Relaxed structures from a DFT study of Br on Ge's site in GeSi (F-43m); ordered model

They can include metastable forms, forms that only their symmetry keeps from distorting, and reference structures, such as a clean host or a free molecule. Many lattices were held, and may come from another functional.

A supercell with the defect (1 Br, 31 Ge and 32 Si atoms, charge +1), relaxed in r2SCAN:
64
Lattice="0 11.1066 0 -11.1066 0 0 0 0 11.1066" pbc="T T T"
Ge -5.553 0.002 0.001
Br 0 0 0
Ge -2.805 2.808 0.026
Ge -5.553 5.555 0.001
Ge 0 5.555 0.001
Ge -8.3 8.302 0.026
Si -4.178 1.392 1.39
Si -6.932 4.176 1.394
Si -1.39 4.18 1.391
Si -9.716 6.93 1.39
Si -4.174 6.934 1.394
Si -6.928 9.718 1.391
Si -9.533 1.575 1.574
Si -1.573 9.536 1.574
Ge -2.806 0.028 2.807
Ge -5.556 2.781 2.78
Ge -0.025 2.808 2.807
Ge -8.327 5.552 2.78
Ge -2.779 5.558 2.78
Ge -11.081 8.302 2.807
Ge -5.55 8.329 2.78
Ge -8.3 11.083 2.807
Si -6.932 1.395 4.175
Si -1.389 1.392 4.179
Si -9.713 4.176 4.175
Si -4.165 4.167 4.166
Si -6.941 6.943 4.166
Si -1.393 6.934 4.175
Si -9.716 9.718 4.179
Si -4.174 9.715 4.175
Ge -5.553 0.001 5.554
Ge 0 0.002 5.554
Ge -8.327 2.781 5.551
Ge -2.779 2.781 5.557
Ge -5.553 5.555 5.554
Ge 0 5.555 5.554
Ge -8.327 8.329 5.557
Ge -2.779 8.329 5.551
Si -9.716 1.392 6.929
Si -4.174 1.395 6.933
Si -6.941 4.167 6.942
Si -1.393 4.176 6.933
Si -9.713 6.934 6.933
Si -4.165 6.943 6.942
Si -6.932 9.715 6.933
Si -1.39 9.718 6.929
Ge -8.3 0.028 8.301
Ge -11.081 2.808 8.301
Ge -5.55 2.781 8.328
Ge -8.327 5.558 8.328
Ge -2.779 5.552 8.328
Ge -5.556 8.329 8.328
Ge -0.025 8.303 8.301
Ge -2.806 11.083 8.301
Si -1.572 1.574 9.535
Si -9.533 9.536 9.534
Si -6.928 1.392 9.717
Si -9.716 4.18 9.717
Si -4.174 4.176 9.713
Si -6.932 6.934 9.714
Si -1.389 6.93 9.717
Si -4.178 9.718 9.717
Ge -8.3 2.808 11.082
Ge -2.805 8.303 11.082

A supercell with the defect (1 Br, 107 Ge and 108 Si atoms, charge +1), relaxed in r2SCAN:
216
Lattice="0 16.6599 0 -16.6599 0 0 0 0 16.6599" pbc="T T T"
Ge -11.095 0 0
Ge -5.566 0.001 -0.001
Ge -8.329 2.78 -0.001
Ge -2.815 2.815 0.025
Ge -5.566 5.569 0.001
Ge 0 5.565 0
Ge -13.88 8.331 -0.001
Ge -8.329 8.331 0
Ge -2.779 8.33 -0.001
Ge -11.091 11.094 0.001
Ge 0.001 11.093 -0.001
Ge -13.845 13.845 0.025
Ge -8.33 13.881 -0.001
Br -0.07 16.59 0.069
Si -9.713 1.391 1.391
Si -4.186 1.391 1.388
Si -12.478 4.182 1.393
Si -6.945 4.17 1.388
Si -1.39 4.184 1.39
Si -15.269 6.946 1.391
Si -9.713 6.947 1.392
Si -4.169 6.946 1.389
Si -12.49 9.715 1.388
Si -6.945 9.715 1.391
Si -1.391 9.712 1.391
Si -15.269 12.474 1.388
Si -9.714 12.491 1.389
Si -4.182 12.477 1.395
Si -12.476 15.27 1.39
Si -6.947 15.269 1.391
Si -15.073 1.586 1.602
Si -1.563 15.098 1.563
Ge -8.33 0.001 2.779
Ge -2.811 0.03 2.811
Ge -11.103 2.778 2.776
Ge -5.561 2.784 2.781
Ge -0.025 2.815 2.815
Ge -13.882 5.557 2.776
Ge -8.329 5.556 2.778
Ge -2.782 5.563 2.782
Ge -11.104 8.33 2.778
Ge -5.555 8.331 2.778
Ge 0.001 8.33 2.779
Ge -13.876 11.099 2.781
Ge -8.329 11.105 2.778
Ge -2.777 11.102 2.777
Ge -16.63 13.849 2.811
Ge -11.097 13.878 2.782
Ge -5.558 13.883 2.777
Ge -13.845 16.635 2.815
Si -12.474 1.394 4.185
Si -6.946 1.389 4.168
Si -1.388 1.391 4.186
Si -15.265 4.186 4.185
Si -9.717 4.167 4.166
Si -4.166 4.167 4.166
Si -12.493 6.943 4.166
Si -6.942 6.942 4.167
Si -1.389 6.946 4.169
Si -15.271 9.714 4.168
Si -9.718 9.718 4.167
Si -4.168 9.716 4.168
Si -12.493 12.494 4.166
Si -6.944 12.492 4.168
Si -1.395 12.477 4.183
Si -15.269 15.272 4.186
Si -9.714 15.271 4.169
Si -4.183 15.265 4.183
Ge -11.091 -0.001 5.566
Ge -5.563 0.005 5.563
Ge 0.001 0.001 5.566
Ge -13.882 2.777 5.555
Ge -8.33 2.779 5.555
Ge -2.781 2.784 5.561
Ge -11.106 5.554 5.553
Ge -5.554 5.556 5.554
Ge -0.001 5.569 5.566
Ge -13.881 8.33 5.555
Ge -8.33 8.33 5.554
Ge -2.778 8.331 5.555
Ge -16.655 11.097 5.563
Ge -11.104 11.106 5.554
Ge -5.553 11.107 5.553
Ge -13.876 13.878 5.561
Ge -8.329 13.882 5.555
Ge -2.777 13.883 5.558
Si -15.269 1.391 6.947
Si -9.712 1.391 6.949
Si -4.168 1.389 6.946
Si -12.493 4.167 6.942
Si -6.942 4.167 6.942
Si -1.388 4.17 6.945
Si -15.269 6.948 6.949
Si -9.718 6.942 6.942
Si -4.167 6.942 6.942
Si -12.493 9.718 6.942
Si -6.942 9.718 6.942
Si -1.391 9.715 6.945
Si -15.271 12.492 6.946
Si -9.718 12.493 6.942
Si -4.168 12.492 6.944
Si -12.49 15.272 6.945
Si -6.945 15.269 6.945
Si -1.391 15.269 6.947
Ge -13.88 0.001 8.329
Ge -8.329 0 8.329
Ge -2.779 0.001 8.33
Ge -11.104 2.779 8.329
Ge -5.555 2.779 8.33
Ge 0.001 2.78 8.329
Ge -13.881 5.556 8.329
Ge -8.329 5.555 8.329
Ge -2.778 5.556 8.329
Ge -11.105 8.331 8.329
Ge -5.554 8.33 8.33
Ge 0 8.331 8.329
Ge -13.881 11.105 8.33
Ge -8.33 11.106 8.33
Ge -2.778 11.105 8.329
Ge -11.104 13.882 8.329
Ge -5.555 13.882 8.329
Ge 0.001 13.881 8.33
Si -12.491 1.389 9.715
Si -6.949 1.391 9.712
Si -1.391 1.391 9.713
Si -15.271 4.168 9.715
Si -9.718 4.167 9.718
Si -4.166 4.167 9.717
Si -12.493 6.942 9.718
Si -6.942 6.942 9.718
Si -1.392 6.947 9.713
Si -15.269 9.711 9.712
Si -9.718 9.718 9.718
Si -4.167 9.718 9.718
Si -12.493 12.493 9.717
Si -6.942 12.493 9.718
Si -1.389 12.491 9.714
Si -15.269 15.269 9.713
Si -9.713 15.268 9.713
Si -4.169 15.271 9.714
Ge -11.094 0.003 11.094
Ge -5.566 -0.001 11.091
Ge 0 0 11.095
Ge -13.877 2.783 11.1
Ge -8.329 2.779 11.104
Ge -2.776 2.778 11.103
Ge -16.656 5.566 11.094
Ge -11.104 5.556 11.104
Ge -5.553 5.554 11.106
Ge -13.881 8.331 11.104
Ge -8.329 8.331 11.105
Ge -2.778 8.33 11.104
Ge -11.106 11.107 11.106
Ge -5.554 11.106 11.104
Ge -0.001 11.094 11.091
Ge -13.882 13.884 11.103
Ge -8.329 13.882 11.104
Ge -2.782 13.878 11.097
Si -15.271 1.389 12.477
Si -9.715 1.389 12.491
Si -4.185 1.394 12.474
Si -12.493 4.167 12.493
Si -6.942 4.167 12.493
Si -1.393 4.182 12.478
Si -15.271 6.945 12.491
Si -9.718 6.942 12.493
Si -4.166 6.943 12.493
Si -12.493 9.717 12.493
Si -6.942 9.718 12.493
Si -1.388 9.715 12.49
Si -15.265 12.475 12.474
Si -9.717 12.493 12.493
Si -4.166 12.494 12.493
Si -12.478 15.267 12.478
Si -6.945 15.272 12.49
Si -1.39 15.27 12.476
Ge -0.025 13.845 13.845
Ge -2.815 16.635 13.845
Ge -13.853 0.024 13.853
Ge -8.329 0.001 13.88
Ge -16.635 2.807 13.853
Ge -11.1 2.783 13.877
Ge -5.555 2.777 13.882
Ge -13.877 5.56 13.877
Ge -8.329 5.556 13.881
Ge -2.776 5.557 13.882
Ge -11.104 8.331 13.881
Ge -5.555 8.33 13.881
Ge 0.001 8.331 13.88
Ge -13.882 11.104 13.882
Ge -8.33 11.105 13.881
Ge -2.781 11.099 13.876
Ge -11.103 13.884 13.882
Ge -5.561 13.878 13.876
Si -1.602 1.586 15.073
Si -15.073 15.058 15.073
Si -12.477 1.389 15.271
Si -6.947 1.391 15.269
Si -15.271 4.183 15.271
Si -9.715 4.168 15.271
Si -4.185 4.186 15.265
Si -12.491 6.945 15.271
Si -6.949 6.948 15.269
Si -1.391 6.946 15.269
Si -15.269 9.713 15.269
Si -9.712 9.711 15.269
Si -4.168 9.714 15.271
Si -12.474 12.475 15.265
Si -6.946 12.492 15.271
Si -1.388 12.474 15.269
Si -9.713 15.269 15.269
Si -4.186 15.272 15.269
Ge -13.853 2.807 16.636
Ge -2.811 13.849 16.63
Ge -11.094 5.566 16.656
Ge -5.563 11.097 16.655

A supercell with the defect (1 Br, 31 Ge and 32 Si atoms, charge +1), relaxed in HSE06 with r2SCAN's correction to the forces for the k-mesh:
64
Lattice="0 11.0927 0 -11.0927 0 0 0 0 11.0927" pbc="T T T"
Ge -5.546 0.001 -0.001
Br 0.001 0.001 -0.001
Ge -2.802 2.803 0.026
Ge -5.546 5.547 -0.001
Ge 0.001 5.547 -0.001
Ge -8.289 8.291 0.026
Si -4.175 1.387 1.389
Si -6.925 4.167 1.393
Si -1.389 4.173 1.389
Si -9.705 6.918 1.389
Si -4.169 6.924 1.393
Si -6.92 9.704 1.389
Si -9.528 1.565 1.566
Si -1.566 9.527 1.566
Ge -2.802 0.028 2.802
Ge -5.549 2.777 2.775
Ge -0.026 2.803 2.802
Ge -8.316 5.544 2.775
Ge -2.775 5.551 2.775
Ge -11.065 8.291 2.802
Ge -5.542 8.317 2.775
Ge -8.289 11.066 2.802
Si -6.925 1.391 4.169
Si -1.389 1.387 4.175
Si -9.702 4.167 4.169
Si -4.161 4.159 4.161
Si -6.933 6.932 4.161
Si -1.393 6.924 4.169
Si -9.705 9.704 4.175
Si -4.169 9.7 4.169
Ge -5.546 0.001 5.546
Ge 0.001 0.001 5.546
Ge -8.316 2.777 5.542
Ge -2.775 2.777 5.549
Ge -5.546 5.547 5.546
Ge 0.001 5.547 5.546
Ge -8.316 8.317 5.549
Ge -2.775 8.317 5.542
Si -9.705 1.387 6.92
Si -4.169 1.391 6.925
Si -6.933 4.159 6.933
Si -1.393 4.167 6.925
Si -9.702 6.924 6.925
Si -4.161 6.932 6.933
Si -6.925 9.7 6.925
Si -1.389 9.704 6.92
Ge -8.289 0.028 8.289
Ge -11.065 2.803 8.289
Ge -5.542 2.777 8.316
Ge -2.775 5.544 8.316
Ge -8.316 5.551 8.316
Ge -5.549 8.317 8.316
Ge -0.026 8.291 8.289
Ge -2.802 11.066 8.289
Si -1.566 1.565 9.528
Si -9.528 9.527 9.528
Si -6.92 1.387 9.705
Si -9.705 4.173 9.705
Si -4.169 4.167 9.702
Si -6.925 6.924 9.702
Si -1.389 6.918 9.705
Si -4.175 9.704 9.705
Ge -8.289 2.803 11.065
Ge -2.802 8.291 11.065

A supercell with the defect (1 Br, 31 Ge and 32 Si atoms, charge +1), relaxed in PBEsol with r2SCAN's correction to the forces for the k-mesh:
64
Lattice="0 11.1205 0 -11.1205 0 0 0 0 11.1205" pbc="T T T"
Ge -2.794 2.801 0.026
Ge -5.581 5.539 0.013
Ge -8.319 8.326 0.026
Si -4.184 1.391 1.388
Si -6.957 4.164 1.407
Si -1.394 4.189 1.394
Si -9.73 6.938 1.388
Si -4.188 6.933 1.37
Si -6.932 9.727 1.394
Si -9.55 1.57 1.508
Si -1.981 9.14 1.981
Ge -2.824 0.048 2.824
Ge -5.554 2.785 2.779
Ge -0.026 2.801 2.794
Ge -8.336 5.567 2.779
Ge -2.776 5.586 2.776
Ge -11.074 8.297 2.824
Ge -5.535 8.345 2.776
Ge -8.32 11.095 2.795
Si -6.94 1.394 4.175
Si -1.388 1.391 4.183
Si -9.726 4.181 4.175
Si -4.161 4.179 4.161
Si -1.37 6.933 4.188
Si -6.942 6.96 4.161
Si -9.73 9.732 4.183
Si -4.187 9.751 4.187
Ge -8.325 2.795 5.541
Ge -5.55 5.571 5.55
Ge -2.776 8.345 5.535
Ge -11.119 0.002 5.56
Ge -2.779 2.785 5.554
Ge -0.013 5.539 5.581
Ge -8.336 8.341 5.554
Ge -5.581 11.107 5.581
Si -9.72 1.401 6.917
Si -4.175 1.394 6.94
Si -6.941 4.18 6.941
Si -9.726 6.945 6.94
Si -4.161 6.96 6.942
Si -1.394 9.727 6.932
Si -1.407 4.163 6.957
Si -6.957 9.714 6.957
Ge -8.294 0.054 8.294
Ge -11.067 2.826 8.294
Ge -5.541 2.795 8.325
Ge -8.325 5.58 8.326
Ge -2.779 5.567 8.336
Ge -5.554 8.341 8.336
Ge -0.025 8.326 8.32
Ge -2.794 11.095 8.32
Si -9.55 9.613 9.55
Si -1.507 1.57 9.551
Si -6.917 1.401 9.72
Si -9.72 4.204 9.72
Si -4.175 4.18 9.726
Si -6.94 6.945 9.727
Si -1.388 6.938 9.73
Si -4.183 9.732 9.73
Br -10.961 0.155 10.96
Ge -5.56 0.002 11.119
Ge -8.294 2.827 11.067
Ge -11.119 5.561 11.119
Ge -2.824 8.297 11.074

A supercell with the defect (1 Br, 31 Ge and 32 Si atoms, charge +1), relaxed in PBEsol with r2SCAN's correction to the forces for the k-mesh:
64
Lattice="0 11.1205 0 -11.1205 0 0 0 0 11.1205" pbc="T T T"
Ge -5.56 0.001 -0.001
Br 0.001 0.001 -0.001
Ge -2.809 2.81 0.029
Ge -5.56 5.561 -0.001
Ge 0.001 5.561 -0.001
Ge -8.311 8.312 0.029
Si -4.187 1.392 1.393
Si -6.944 4.177 1.396
Si -1.393 4.185 1.393
Si -9.728 6.934 1.393
Si -4.178 6.942 1.396
Si -6.935 9.727 1.393
Si -9.554 1.566 1.568
Si -1.568 9.553 1.568
Ge -2.809 0.03 2.809
Ge -5.564 2.784 2.783
Ge -0.029 2.81 2.809
Ge -8.336 5.556 2.783
Ge -2.783 5.565 2.783
Ge -11.091 8.312 2.809
Ge -5.555 8.337 2.783
Ge -8.311 11.092 2.809
Si -6.944 1.395 4.178
Si -1.393 1.392 4.187
Si -9.725 4.177 4.178
Si -4.171 4.17 4.171
Si -6.951 6.949 4.171
Si -1.396 6.942 4.178
Si -9.728 9.727 4.187
Si -4.178 9.724 4.178
Ge -5.56 0.001 5.56
Ge 0.001 0.001 5.56
Ge -8.336 2.784 5.555
Ge -2.783 2.784 5.564
Ge -5.56 5.561 5.56
Ge 0.001 5.561 5.56
Ge -8.336 8.337 5.564
Ge -2.783 8.337 5.555
Si -9.728 1.392 6.935
Si -4.178 1.395 6.944
Si -1.396 4.177 6.944
Si -9.725 6.942 6.944
Si -6.944 9.724 6.944
Si -1.393 9.727 6.935
Si -6.951 4.17 6.951
Si -4.171 6.949 6.951
Ge -8.311 0.03 8.311
Ge -11.091 2.81 8.311
Ge -5.555 2.784 8.336
Ge -8.336 5.565 8.336
Ge -2.783 5.556 8.336
Ge -5.564 8.337 8.336
Ge -0.029 8.312 8.311
Ge -2.809 11.092 8.311
Si -1.568 1.566 9.554
Si -9.554 9.553 9.554
Si -6.935 1.392 9.728
Si -9.728 4.185 9.728
Si -4.178 4.177 9.725
Si -6.944 6.942 9.725
Si -1.393 6.934 9.728
Si -4.187 9.727 9.728
Ge -8.311 2.81 11.091
Ge -2.809 8.312 11.091
